Crystal record: Ti2TaWCo8 (P3m1)

This crystal was modelled from TiWCo4 (P-6m2; itself made from NbCo2 by substitution) by replacing 50% of the W by Ta in an ordered pattern.

How was it computed?
PBE: plane-wave DFT (GPAW), gave the structure
MACE-MPA-0: machine-learned potential, relaxed for itself
LDA: plane-wave DFT (Quantum ESPRESSO), at the PBE geometry

Computing times, on virtual CPUs of a shared server
Method | k-points | One run
PBE (GPAW) | 8×8×5 | 13 min on 8 CPUs
LDA (Quantum ESPRESSO) | 8×8×5 | not given
MACE-MPA-0 | n/a | under 1 s on 1 CPU
One run is the wall time to compute the 12-atom cell from scratch, at fixed geometry with those k-points, plus any analysis of its bands, orbitals and charges, which differs between methods.

The spins were started parallel, and another order may lie lower. The k-mesh alone can make changes of about 3% in the density of states, so its trend here is hardly resolved.

Where are the atoms?
The crystal is trigonal (P3m1). Its primitive cell in extended XYZ format, in Å:
12
Lattice="4.7278 0 0 -2.3639 4.0944 0 0 0 7.6535" pbc="T T T"
Ti 0 2.73 2.431
Ti 0 2.73 5.287
Co 2.364 1.365 1.918
Co 2.364 1.365 5.733
Co 1.162 2.059 7.643
Co 0 4.071 7.643
Co -1.162 2.059 7.643
Co 3.567 0.67 3.833
Co 2.364 2.755 3.833
Co 1.16 0.67 3.833
Ta 0 0 1.378
W 0 0 6.225

What does the calculation predict?
Method | Formation energy (eV/atom) | Spin moment per atom (μB) | Volume per atom (Å³) | Bulk modulus (GPa)
PBE | −0.195 | 0.35 | 12.35 | n/a
MACE-MPA-0 | −0.205 | n/a | 12.42 | 202
LDA | n/a | 0.28 | n/a | n/a

It has no band gap in PBE, and the states at the Fermi level are mainly Co d. In Quantum ESPRESSO, PBE gives a spin moment per atom of 0.41 μB.

What is known of its stability?
At 0 K, MACE-MPA-0 finds no imaginary vibration in a supercell of 48 atoms. Its PBE energy of mixing from TiWCo4 and TiTaCo4 in the P-6m2 structure is +3 meV/atom.